Relaxed structures: Ti2Ir2Co2ZnGa

In Ti2Ir2Co2ZnGa, every Zn atom was replaced by Mg or Cd. Each began in the structure of Ti2Ir2Co2ZnGa, and the atoms and the lattice relaxed within its symmetry.

Ti2Ir2Co2ZnGa (P-4m2), spin-polarized, relaxed in rVV10 (VASP):
{"group": "P-4m2", "cell": {"a": 4.292, "c": 6.016}, "sites": [["Co", "2g", 0, 0.5, 0.2498], ["Ga", "1d", 0, 0, 0.5], ["Ir", "2g", 0, 0.5, 0.7481], ["Ti", "1a", 0, 0, 0], ["Ti", "1c", 0.5, 0.5, 0.5], ["Zn", "1b", 0.5, 0.5, 0]]}

Ti2Ir2Co2ZnGa (P-4m2), spin-polarized, relaxed in OFR2 (VASP):
{"group": "P-4m2", "cell": {"a": 4.214, "c": 5.917}, "sites": [["Co", "2g", 0, 0.5, 0.2498], ["Ga", "1d", 0, 0, 0.5], ["Ir", "2g", 0, 0.5, 0.7479], ["Ti", "1a", 0, 0, 0], ["Ti", "1c", 0.5, 0.5, 0.5], ["Zn", "1b", 0.5, 0.5, 0]]}

Ti2Ir2Co2ZnGa (P-4m2), spin-polarized, relaxed in r2SCAN+rVV10 (our DFT code):
{"group": "P-4m2", "cell": {"a": 4.226, "c": 5.941}, "sites": [["Co", "2g", 0, 0.5, 0.2491], ["Ga", "1d", 0, 0, 0.5], ["Ir", "2g", 0, 0.5, 0.7476], ["Ti", "1a", 0, 0, 0], ["Ti", "1c", 0.5, 0.5, 0.5], ["Zn", "1b", 0.5, 0.5, 0]]}

Ti2Ir2Co2ZnGa (P-4m2), spin-polarized, relaxed in vdW-DF-C09 (SIESTA):
{"group": "P-4m2", "cell": {"a": 4.215, "c": 5.902}, "sites": [["Co", "2g", 0, 0.5, 0.249], ["Ga", "1d", 0, 0, 0.5], ["Ir", "2g", 0, 0.5, 0.7494], ["Ti", "1a", 0, 0, 0], ["Ti", "1c", 0.5, 0.5, 0.5], ["Zn", "1b", 0.5, 0.5, 0]]}

Ti2Ir2Co2MgGa (P-4m2), spin-polarized, relaxed in PBEsol (our DFT code):
{"group": "P-4m2", "cell": {"a": 4.235, "c": 5.975}, "sites": [["Co", "2g", 0, 0.5, 0.2554], ["Ga", "1d", 0, 0, 0.5], ["Ir", "2g", 0, 0.5, 0.7468], ["Mg", "1b", 0.5, 0.5, 0], ["Ti", "1a", 0, 0, 0], ["Ti", "1c", 0.5, 0.5, 0.5]]}

Ti2Ir2Co2MgGa (P-4m2), spin-polarized, relaxed in r2SCAN+rVV10 (our DFT code):
{"group": "P-4m2", "cell": {"a": 4.255, "c": 6.01}, "sites": [["Co", "2g", 0, 0.5, 0.2547], ["Ga", "1d", 0, 0, 0.5], ["Ir", "2g", 0, 0.5, 0.7465], ["Mg", "1b", 0.5, 0.5, 0], ["Ti", "1a", 0, 0, 0], ["Ti", "1c", 0.5, 0.5, 0.5]]}

Ti2Ir2Co2CdGa (P-4m2), relaxed in PBEsol (our DFT code):
{"group": "P-4m2", "cell": {"a": 4.098, "c": 6.538}, "sites": [["Cd", "1b", 0.5, 0.5, 0], ["Co", "2g", 0, 0.5, 0.2659], ["Ga", "1d", 0, 0, 0.5], ["Ir", "2g", 0, 0.5, 0.7347], ["Ti", "1a", 0, 0, 0], ["Ti", "1c", 0.5, 0.5, 0.5]]}

Ti2Ir2Co2CdGa (P-4m2), relaxed in rVV10 (VASP):
{"group": "P-4m2", "cell": {"a": 4.184, "c": 6.663}, "sites": [["Cd", "1b", 0.5, 0.5, 0], ["Co", "2g", 0, 0.5, 0.266], ["Ga", "1d", 0, 0, 0.5], ["Ir", "2g", 0, 0.5, 0.734], ["Ti", "1a", 0, 0, 0], ["Ti", "1c", 0.5, 0.5, 0.5]]}

Ti2Ir2Co2CdGa (P-4m2), relaxed in OFR2 (VASP):
{"group": "P-4m2", "cell": {"a": 4.111, "c": 6.521}, "sites": [["Cd", "1b", 0.5, 0.5, 0], ["Co", "2g", 0, 0.5, 0.2662], ["Ga", "1d", 0, 0, 0.5], ["Ir", "2g", 0, 0.5, 0.7339], ["Ti", "1a", 0, 0, 0], ["Ti", "1c", 0.5, 0.5, 0.5]]}

Ti2Ir2Co2CdGa (P-4m2), relaxed in r2SCAN+rVV10 (our DFT code) (doubtful: the run may have ended in a false, metastable or unconverged electronic or spin state):
{"group": "P-4m2", "cell": {"a": 4.125, "c": 6.488}, "sites": [["Cd", "1b", 0.5, 0.5, 0], ["Co", "2g", 0, 0.5, 0.2657], ["Ga", "1d", 0, 0, 0.5], ["Ir", "2g", 0, 0.5, 0.7341], ["Ti", "1a", 0, 0, 0], ["Ti", "1c", 0.5, 0.5, 0.5]]}

Ti2Ir2Co2CdGa (P-4m2), relaxed in vdW-DF-C09 (SIESTA):
{"group": "P-4m2", "cell": {"a": 4.113, "c": 6.517}, "sites": [["Cd", "1b", 0.5, 0.5, 0], ["Co", "2g", 0, 0.5, 0.2645], ["Ga", "1d", 0, 0, 0.5], ["Ir", "2g", 0, 0.5, 0.7353], ["Ti", "1a", 0, 0, 0], ["Ti", "1c", 0.5, 0.5, 0.5]]}

Ti2Ir2Co2CdGa (P-4m2), held on the lattice of Ti2Ir2Co2ZnGa, spin-polarized, relaxed in r2SCAN (our DFT code):
{"group": "P-4m2", "cell": {"a": 4.24, "c": 5.961}, "sites": [["Cd", "1b", 0.5, 0.5, 0], ["Co", "2g", 0, 0.5, 0.2587], ["Ga", "1d", 0, 0, 0.5], ["Ir", "2g", 0, 0.5, 0.7357], ["Ti", "1a", 0, 0, 0], ["Ti", "1c", 0.5, 0.5, 0.5]]}

Ti2Ir2Co2CdGa (P-4m2), held on the lattice of Ti2Ir2Co2ZnGa, spin-polarized, relaxed in PBEsol (our DFT code):
{"group": "P-4m2", "cell": {"a": 4.209, "c": 5.902}, "sites": [["Cd", "1b", 0.5, 0.5, 0], ["Co", "2g", 0, 0.5, 0.2597], ["Ga", "1d", 0, 0, 0.5], ["Ir", "2g", 0, 0.5, 0.7364], ["Ti", "1a", 0, 0, 0], ["Ti", "1c", 0.5, 0.5, 0.5]]}

Ti2Ir2Co2CdGa (P-4m2), held on the lattice of Ti2Ir2Co2ZnGa, spin-polarized, relaxed in r2SCAN+rVV10 (our DFT code):
{"group": "P-4m2", "cell": {"a": 4.226, "c": 5.941}, "sites": [["Cd", "1b", 0.5, 0.5, 0], ["Co", "2g", 0, 0.5, 0.2586], ["Ga", "1d", 0, 0, 0.5], ["Ir", "2g", 0, 0.5, 0.7358], ["Ti", "1a", 0, 0, 0], ["Ti", "1c", 0.5, 0.5, 0.5]]}
